Relaxed structures: Sr2Ag6In

In Sr2Ag6In, a fraction x of the Sr atoms was replaced by Ba. Every composition used one cell of 9 atoms with 2 of these sites, and the atoms and the lattice relaxed.

Sr2Ag6In (P-3m1), relaxed in PBEsol (our DFT code):
{"group": "P-3m1", "cell": {"a": 6.121, "c": 6.196}, "sites": [["Ag", "6i", 0.1798, 0.3597, 0.6636], ["In", "1a", 0, 0, 0], ["Sr", "2d", "1/3", "2/3", 0.154]]}

Sr2Ag6In (P-3m1), relaxed in r2SCAN+SOC (our DFT code):
{"group": "P-3m1", "cell": {"a": 6.203, "c": 6.256}, "sites": [["Ag", "6i", 0.1804, 0.3609, 0.6627], ["In", "1a", 0, 0, 0], ["Sr", "2d", "1/3", "2/3", 0.1533]]}

Sr2Ag6In (P-3m1), relaxed in OFR2 (VASP):
{"group": "P-3m1", "cell": {"a": 6.151, "c": 6.186}, "sites": [["Ag", "6i", 0.1805, 0.3611, 0.6628], ["In", "1a", 0, 0, 0], ["Sr", "2d", "1/3", "2/3", 0.1532]]}

Sr2Ag6In (P-3m1), relaxed in HSE06 (our DFT code):
{"group": "P-3m1", "cell": {"a": 6.261, "c": 6.328}, "sites": [["Ag", "6i", 0.1799, 0.3598, 0.6641], ["In", "1a", 0, 0, 0], ["Sr", "2d", "1/3", "2/3", 0.1538]]}

BaSrAg6In (P3m1), relaxed in PBEsol (our DFT code):
{"group": "P3m1", "cell": {"a": 6.207, "c": 6.221}, "sites": [["Ag", "3d", 0.1789, 0.3579, 0.6624], ["Ag", "3d", 0.3631, 0.1815, 0.3391], ["Ba", "1b", "1/3", "2/3", 0.1497], ["In", "1a", 0, 0, 0.0032], ["Sr", "1c", "2/3", "1/3", 0.8427]]}

BaSrAg6In (P3m1), relaxed in r2SCAN+SOC (our DFT code):
{"group": "P3m1", "cell": {"a": 6.307, "c": 6.28}, "sites": [["Ag", "3d", 0.1795, 0.359, 0.6615], ["Ag", "3d", 0.3649, 0.1825, 0.34], ["Ba", "1b", "1/3", "2/3", 0.1492], ["In", "1a", 0, 0, 0.0035], ["Sr", "1c", "2/3", "1/3", 0.8426]]}

BaSrAg6In (P3m1), relaxed in OFR2 (VASP):
{"group": "P3m1", "cell": {"a": 6.238, "c": 6.216}, "sites": [["Ag", "3d", 0.1797, 0.3593, 0.6615], ["Ag", "3d", 0.3644, 0.1822, 0.3398], ["Ba", "1b", "1/3", "2/3", 0.1494], ["In", "1a", 0, 0, 0.0032], ["Sr", "1c", "2/3", "1/3", 0.8432]]}

BaSrAg6In (P3m1), relaxed in HSE06 (our DFT code):
{"group": "P3m1", "cell": {"a": 6.371, "c": 6.339}, "sites": [["Ag", "3d", 0.1788, 0.3576, 0.6631], ["Ag", "3d", 0.3639, 0.182, 0.3383], ["Ba", "1b", "1/3", "2/3", 0.149], ["In", "1a", 0, 0, 0.0042], ["Sr", "1c", "2/3", "1/3", 0.8426]]}

Ba2Ag6In (P-3m1), relaxed in PBEsol (our DFT code):
{"group": "P-3m1", "cell": {"a": 6.277, "c": 6.272}, "sites": [["Ag", "6i", 0.1805, 0.361, 0.6598], ["Ba", "2d", "1/3", "2/3", 0.1522], ["In", "1a", 0, 0, 0]]}

Ba2Ag6In (P-3m1), relaxed in r2SCAN-L (VASP):
{"group": "P-3m1", "cell": {"a": 6.457, "c": 6.334}, "sites": [["Ag", "6i", 0.182, 0.364, 0.6596], ["Ba", "2d", "1/3", "2/3", 0.1533], ["In", "1a", 0, 0, 0]]}

Ba2Ag6In (P-3m1), relaxed in OFR2 (VASP):
{"group": "P-3m1", "cell": {"a": 6.316, "c": 6.266}, "sites": [["Ag", "6i", 0.1813, 0.3627, 0.6591], ["Ba", "2d", "1/3", "2/3", 0.1519], ["In", "1a", 0, 0, 0]]}

Ba2Ag6In (P-3m1), relaxed in HSE06 (our DFT code):
{"group": "P-3m1", "cell": {"a": 6.461, "c": 6.39}, "sites": [["Ag", "6i", 0.1807, 0.3614, 0.6609], ["Ba", "2d", "1/3", "2/3", 0.152], ["In", "1a", 0, 0, 0]]}
